Relaxed structures: KLa2NbO6

In KLa2NbO6, every La atom was replaced by Sc, Ti or Bi. Each began in the structure of KLa2NbO6, and the atoms and the lattice relaxed within its symmetry.

KLa2NbO6 (C2/m), relaxed in r2SCAN (VASP):
{"group": "C2/m", "cell": {"a": 12.757, "b": 5.784, "c": 8.892, "beta": 106.1}, "sites": [["K", "4i", 0.115, 0, 0.4815], ["La", "4i", 0.0896, 0.5, 0.2068], ["La", "4i", 0.1298, 0, 0.9279], ["Nb", "4i", 0.1588, 0.5, 0.7027], ["O", "4g", 0, 0.2523, 0], ["O", "4i", 0.1772, 0.5, 0.5052], ["O", "8j", 0.0489, 0.2701, 0.7061], ["O", "8j", 0.2374, 0.2308, 0.1691]]}

KLa2NbO6 (C2/m), relaxed in PBEsol (VASP):
{"group": "C2/m", "cell": {"a": 12.661, "b": 5.739, "c": 8.843, "beta": 106.15}, "sites": [["K", "4i", 0.1155, 0, 0.4818], ["La", "4i", 0.0895, 0.5, 0.2064], ["La", "4i", 0.1301, 0, 0.9282], ["Nb", "4i", 0.1588, 0.5, 0.7036], ["O", "4g", 0, 0.2522, 0], ["O", "4i", 0.1769, 0.5, 0.5049], ["O", "8j", 0.0481, 0.2689, 0.7069], ["O", "8j", 0.2371, 0.232, 0.1678]]}

KSc2NbO6 (C2/m), unstable to distortion according to a learned potential, relaxed in PBEsol (VASP):
{"group": "C2/m", "cell": {"a": 12.048, "b": 5.337, "c": 8.083, "beta": 107.24}, "sites": [["K", "4i", 0.1176, 0, 0.4735], ["Nb", "4i", 0.1648, 0.5, 0.7081], ["O", "4g", 0, 0.2478, 0], ["O", "4i", 0.162, 0.5, 0.4779], ["O", "8j", 0.0521, 0.2572, 0.7272], ["O", "8j", 0.2186, 0.2432, 0.1625], ["Sc", "4i", 0.0813, 0.5, 0.1945], ["Sc", "4i", 0.1176, 0, 0.9429]]}

KTi2NbO6 (C2/m), relaxed in PBEsol (VASP):
{"group": "C2/m", "cell": {"a": 14.554, "b": 5.411, "c": 7.51, "beta": 120.45}, "sites": [["K", "4i", 0.1157, 0, 0.4637], ["Nb", "4i", 0.1742, 0.5, 0.7395], ["O", "4g", 0, 0.2468, 0], ["O", "4i", 0.1198, 0.5, 0.4399], ["O", "8j", 0.1089, 0.2352, 0.7929], ["O", "8j", 0.2046, 0.2395, 0.2327], ["Ti", "4i", 0.1115, 0, 0.9892], ["Ti", "4i", 0.1127, 0.5, 0.1909]]}
